Relaxed structures: Cd4HgS4Te

Films of Cd4HgS4Te were cut with (010) or (100) faces. Each has the bulk's composition, and bare surfaces. Indices refer to the conventional cell of the ordered crystal (Imm2). On the tetragonal axes of the simpler crystal in which Cd and Hg aren't told apart, (010) is of the type {100} and (100) is of the type {100}. The in-plane lattice was held at the bulk's, and all atoms relaxed.

Cd4HgS4Te (Imm2), relaxed in HSE06:
{"group": "Imm2", "cell": {"a": 4.277, "b": 4.278, "c": 29.908}, "sites": [["Cd", "2a", 0, 0, 0.0004], ["Cd", "2a", 0, 0, 0.1898], ["Cd", "2a", 0, 0, 0.5947], ["Cd", "2a", 0, 0, 0.8097], ["Hg", "2a", 0, 0, 0.4054], ["S", "2b", 0, 0.5, 0.1421], ["S", "2b", 0, 0.5, 0.3572], ["S", "2b", 0, 0.5, 0.5476], ["S", "2b", 0, 0.5, 0.9533], ["Te", "2b", 0, 0.5, 0.7498]]}

The (010) surface of Cd4HgS4Te (Imm2), 8.5 Å film, relaxed in HSE06:
40
Lattice="29.9082 0 0 0 4.2777 0 0 0 19.3579" pbc="T T F"
S 25.656 0 5.874
S 1.855 0 6.118
Te 7.798 0 6.368
S 18.823 0 6.417
Hg 26.751 2.139 6.507
Cd 20.034 2.139 6.745
Cd 2.891 2.139 6.828
S 13.455 0 6.898
Cd 9.077 2.139 7.508
Cd 14.584 2.139 7.472
Cd 24.145 0 7.884
Cd 0.171 0 7.982
S 28.667 2.139 8.137
Te 22.371 2.139 8.247
Cd 6.044 0 8.541
Cd 17.839 0 8.739
S 4.596 2.139 8.666
Hg 12.177 0 9.054
S 16.459 2.139 9.106
S 10.734 2.139 9.355
S 25.688 0 10.003
S 1.505 0 10.251
Hg 27.131 2.139 10.304
Cd 2.885 2.139 10.619
S 19.55 0 10.692
Cd 20.998 2.139 10.817
Te 7.416 0 11.111
S 13.713 0 11.221
Cd 15.125 2.139 11.376
Cd 9.191 2.139 11.474
Cd 24.031 0 11.85
Cd 29.538 0 11.886
Cd 17.845 0 12.53
S 28.409 2.139 12.46
Cd 5.08 0 12.613
Hg 11.797 0 12.851
S 3.869 2.139 12.941
Te 22.752 2.139 12.99
S 16.809 2.139 13.24
S 10.702 2.139 13.484

The (010) surface of Cd4HgS4Te (Imm2), 8.5 Å film, relaxed in PBEsol:
40
Lattice="29.5469 0 0 0 4.2383 0 0 0 19.3579" pbc="T T F"
S 25.321 0 5.858
S 1.854 0 6.097
Te 7.738 0 6.394
S 18.548 0 6.441
Hg 26.401 2.119 6.541
Cd 19.747 2.119 6.825
S 13.288 0 6.925
Cd 2.85 2.119 6.876
Cd 8.964 2.119 7.59
Cd 14.389 2.119 7.564
Cd 23.847 0 7.87
Cd 0.188 0 7.951
S 28.34 2.119 8.118
Te 22.095 2.119 8.265
Cd 5.995 0 8.544
S 4.565 2.119 8.675
Cd 17.628 0 8.768
Hg 12.048 0 9.093
S 16.271 2.119 9.161
S 10.618 2.119 9.411
S 25.391 0 9.947
S 1.497 0 10.197
Hg 26.822 2.119 10.265
Cd 2.854 2.119 10.59
S 19.339 0 10.683
Cd 20.768 2.119 10.814
Te 7.321 0 11.093
S 13.567 0 11.24
Cd 14.962 2.119 11.407
Cd 9.074 2.119 11.488
Cd 23.737 0 11.768
Cd 29.162 0 11.794
S 28.062 2.119 12.433
Cd 4.974 0 12.532
Cd 17.624 0 12.482
Hg 11.628 0 12.817
S 3.774 2.119 12.917
Te 22.511 2.119 12.964
S 16.628 2.119 13.261
S 10.547 2.119 13.5

The (010) surface of Cd4HgS4Te (Imm2), 8.5 Å film, relaxed in r2SCAN:
40
Lattice="29.7499 0 0 0 4.284 0 0 0 19.3579" pbc="T T F"
S 25.508 0 5.842
S 1.87 0 6.086
Te 7.786 0 6.372
S 18.674 0 6.412
Hg 26.588 2.142 6.516
Cd 2.876 2.142 6.84
Cd 19.875 2.142 6.778
S 13.386 0 6.883
Cd 9.034 2.142 7.548
Cd 14.494 2.142 7.507
Cd 0.183 0 7.946
Cd 24.012 0 7.863
S 28.536 2.142 8.119
Te 22.243 2.142 8.236
Cd 6.03 0 8.541
S 4.588 2.142 8.672
Cd 17.738 0 8.753
Hg 12.137 0 9.061
S 16.373 2.142 9.139
S 10.692 2.142 9.395
S 25.567 0 9.963
S 1.498 0 10.219
Hg 27.012 2.142 10.297
Cd 2.863 2.142 10.605
S 19.463 0 10.686
Cd 20.905 2.142 10.817
Te 7.368 0 11.122
S 13.662 0 11.239
Cd 15.058 2.142 11.412
Cd 9.138 2.142 11.495
Cd 23.909 0 11.81
Cd 29.369 0 11.851
Cd 17.751 0 12.518
S 28.261 2.142 12.475
Cd 5 0 12.58
Hg 11.713 0 12.842
S 3.799 2.142 12.945
Te 22.661 2.142 12.986
S 16.745 2.142 13.272
S 10.633 2.142 13.516

The (100) surface of Cd4HgS4Te (Imm2), 8.5 Å film, relaxed in HSE06:
40
Lattice="4.2774 0 0 0 29.9082 0 0 0 19.3576" pbc="T T F"
S 0 4.148 6.2
Te 0 22.332 6.169
S 0 10.783 6.254
S 0 28.31 6.352
S 0 16.41 6.576
Cd 2.139 9.612 6.742
Cd 2.139 3.064 6.824
Hg 2.139 27.235 7.019
Cd 2.139 15.282 7.129
Cd 2.139 20.987 7.231
Cd 0 5.666 8.192
Cd 0 23.972 8.43
Cd 0 29.777 8.406
Te 2.139 7.452 8.472
Hg 0 11.964 8.475
S 2.139 1.281 8.572
Cd 0 17.782 8.679
S 2.139 25.386 8.723
S 2.139 13.399 8.778
S 2.139 19.195 8.954
S 0 4.241 10.404
S 0 10.432 10.635
S 0 28.353 10.579
Cd 2.139 2.828 10.678
S 0 16.235 10.786
Cd 2.139 9.018 10.927
Te 0 22.406 10.885
Hg 2.139 26.918 10.883
Cd 2.139 14.822 10.952
Cd 2.139 20.62 11.166
Cd 0 6.033 12.127
Cd 0 0.327 12.228
Hg 0 12.281 12.338
Cd 0 18.018 12.534
Cd 0 24.566 12.616
S 2.139 1.456 12.782
S 2.139 13.356 13.005
S 2.139 25.738 13.103
Te 2.139 7.378 13.189
S 2.139 19.102 13.157

The (100) surface of Cd4HgS4Te (Imm2), 8.5 Å film, relaxed in PBEsol:
40
Lattice="4.2384 0 0 0 29.5469 0 0 0 19.3576" pbc="T T F"
Te 0 22.079 6.143
S 0 4.105 6.251
S 0 10.631 6.256
S 0 28.016 6.371
S 0 16.196 6.541
Cd 2.119 9.488 6.819
Cd 2.119 3.054 6.939
Hg 2.119 26.952 7.078
Cd 2.119 15.097 7.17
Cd 2.119 20.768 7.248
Cd 0 5.58 8.252
Cd 0 23.678 8.402
Cd 0 29.415 8.447
Te 2.119 7.35 8.543
Hg 0 11.78 8.479
S 2.119 1.261 8.645
Cd 0 17.56 8.626
S 2.119 25.07 8.722
S 2.119 13.21 8.78
S 2.119 18.952 8.917
S 0 4.179 10.44
S 0 10.297 10.636
S 0 27.984 10.578
Cd 2.119 2.786 10.731
S 0 16.035 10.713
Te 0 22.124 10.815
Cd 2.119 14.642 10.91
Hg 2.119 26.553 10.879
Cd 2.119 8.905 10.955
Cd 2.119 20.354 11.106
Cd 0 5.994 12.109
Cd 0 0.324 12.188
Hg 0 12.179 12.28
Cd 0 17.827 12.419
Cd 0 24.261 12.539
S 2.119 1.422 12.816
S 2.119 13.243 12.987
S 2.119 18.879 13.106
S 2.119 25.404 13.101
Te 2.119 7.305 13.214

The (100) surface of Cd4HgS4Te (Imm2), 8.5 Å film, relaxed in r2SCAN:
40
Lattice="4.2838 0 0 0 29.7499 0 0 0 19.3576" pbc="T T F"
Te 0 22.215 6.14
S 0 4.121 6.208
S 0 10.729 6.223
S 0 28.185 6.338
S 0 16.312 6.546
Cd 2.142 9.58 6.768
Cd 2.142 3.061 6.87
Hg 2.142 27.122 7.042
Cd 2.142 15.202 7.143
Cd 2.142 20.894 7.236
Cd 0 5.627 8.209
Cd 0 23.84 8.41
Cd 0 29.616 8.416
Te 2.142 7.412 8.492
Hg 0 11.874 8.465
S 2.142 1.266 8.605
Cd 0 17.682 8.649
S 2.142 25.24 8.72
S 2.142 13.313 8.783
S 2.142 19.083 8.94
S 0 4.208 10.417
S 0 10.366 10.637
S 0 28.187 10.575
Cd 2.142 2.807 10.709
S 0 16.141 10.752
Cd 2.142 8.965 10.948
Cd 2.142 14.741 10.941
Te 0 22.287 10.866
Hg 2.142 26.749 10.892
Cd 2.142 20.502 11.149
Cd 0 6.019 12.122
Cd 0 0.327 12.215
Hg 0 12.247 12.316
Cd 0 17.935 12.488
Cd 0 24.455 12.59
S 2.142 1.437 12.812
S 2.142 13.311 13.019
S 2.142 18.996 13.149
S 2.142 25.604 13.135
Te 2.142 7.34 13.217
